Computed properties of Zr2VC3 (I4/mmm)

This crystal was built from Zr2TiC3 (I4/mmm; itself made from ZrC by substitution) by replacing Ti by V.

The geometry is from r2SCAN (our DFT code, 500 eV cutoff) under symmetry constraints. Values from PBEsol (our DFT code) follow a separate relaxation.

Computing times, on virtual CPUs of a shared AMD EPYC server
Method | k-points | One run
r2SCAN (our DFT code) | 10×10×10 | 32 s on 1 CPU
PBEsol (our DFT code) | 10×10×10 | 20 s on 1 CPU
r2SCAN+rVV10 (our DFT code) | 10×10×10 | 18 s on 1 CPU
MS0 (VASP) | 10×10×10 | not given
HSE06 (our DFT code) | 8×8×8 | 29 s on 4 CPUs
HISS (our DFT code) | 8×8×8 | 34 s on 4 CPUs
PBEsol+DMFT (w2dynamics) | 14×14×14 | not given
One run is the wall time to compute the 6-atom cell from scratch, at fixed geometry with those k-points, plus any analysis of its bands, orbitals and charges, which differs between methods. DMFT's k-points and times are for primitive cells, which can have fewer atoms, and one run covers its bands and all the iterations of its loop.

A machine-learned potential finds that this structure, once disturbed, distorts and gains at least 5 meV per atom. The formation energy's elemental references include diamond-cubic C. The plasma energy is the unscreened one, from the bands' slopes on the Fermi surface, which was sampled on a fine grid of its own, and not on the k-mesh. It is not the plasmon's energy, which is shifted by transitions between bands. Among metals that have been measured, Drude fits to optical data mostly come within 10% of such values for simple and noble metals. They are up to about 40% lower for transition metals and their compounds, and lower still for strongly correlated ones. The mean over directions is a root mean square. The product ρλ of resistivity and mean free path follows from the Fermi surface alone, which was sampled on a fine grid of its own, and not on the k-mesh. It assumes one mean free path λ for all electrons, and gives neither ρ nor λ by itself. The smaller it is, the less resistivity a thin film's or wire's surfaces add. As a guide to real films it is rough: among metals that have been measured, fits to resistivity against thickness match it for some, and are larger for most, at times tenfold. The mean over directions is a harmonic one.

Formation energy (eV/atom): r2SCAN gives −0.735, PBEsol gives −0.633
Volume per atom (Å³): r2SCAN gives 11.80, PBEsol gives 11.50
Drude plasma energy (mean over directions), in eV: r2SCAN gives 4.31, PBEsol gives 4.30
Resistivity times mean free path, ρλ (mean over directions), in 10⁻¹⁶ Ω m²: r2SCAN gives 13.1, PBEsol gives 12.4

It has no band gap in r2SCAN, and the states at the Fermi level are mainly V d, C p and Zr d. It has none in HSE06 or HISS either. Dynamical mean-field theory (PBEsol+DMFT in w2dynamics; U = 4.9 eV and J = 0.64 eV on V d) describes the paramagnet at 600 K. Such results depend on U and J. The paramagnet is a Fermi liquid. It has a mass enhancement of 1.1 and no large unscreened d moment.

At 0 K, PBEsol finds no imaginary vibration at the zone centre, though the machine-learned potential PET-OMat-S finds it unstable, with imaginary vibration in a supercell of 24 atoms (down to 146i cm⁻¹).

The crystal is tetragonal (I4/mmm). Its primitive cell in fractional coordinates:
a, b, c = 3.237, 3.237, 7.133 Å; α, β, γ = 103.12°, 76.88°, 90°
C 0.6574 0.3426 0.6853
C 0 0 0
C 0.3426 0.6574 0.3147
V 0.5 0.5 0
Zr 0.8376 0.1624 0.3247
Zr 0.1624 0.8376 0.6753